Relaxed structures: GaAlN2

Biaxial strain was applied to GaAlN2 in the (0001) plane. Positive strain is tensile. The atoms and the rest of the lattice relaxed, so that the only stress is the imposed one.

GaAlN2 (P3m1), -3% biaxial strain in the (0001) plane, relaxed in PBEsol (VASP):
{"group": "P3m1", "cell": {"a": 3.052, "c": 5.173}, "sites": [["Al", "1a", 0, 0, 0.9967], ["Ga", "1b", "1/3", "2/3", 0.4937], ["N", "1a", 0, 0, 0.6321], ["N", "1b", "1/3", "2/3", 0.1175]]}

GaAlN2 (P3m1), -1.5% biaxial strain in the (0001) plane, relaxed in PBEsol (VASP):
{"group": "P3m1", "cell": {"a": 3.099, "c": 5.134}, "sites": [["Al", "1a", 0, 0, 0.9986], ["Ga", "1b", "1/3", "2/3", 0.496], ["N", "1a", 0, 0, 0.63], ["N", "1b", "1/3", "2/3", 0.1154]]}

GaAlN2 (P3m1), +1.5% biaxial strain in the (0001) plane, relaxed in PBEsol (VASP):
{"group": "P3m1", "cell": {"a": 3.193, "c": 5.056}, "sites": [["Al", "1a", 0, 0, 0.0022], ["Ga", "1b", "1/3", "2/3", 0.5003], ["N", "1a", 0, 0, 0.6259], ["N", "1b", "1/3", "2/3", 0.1117]]}
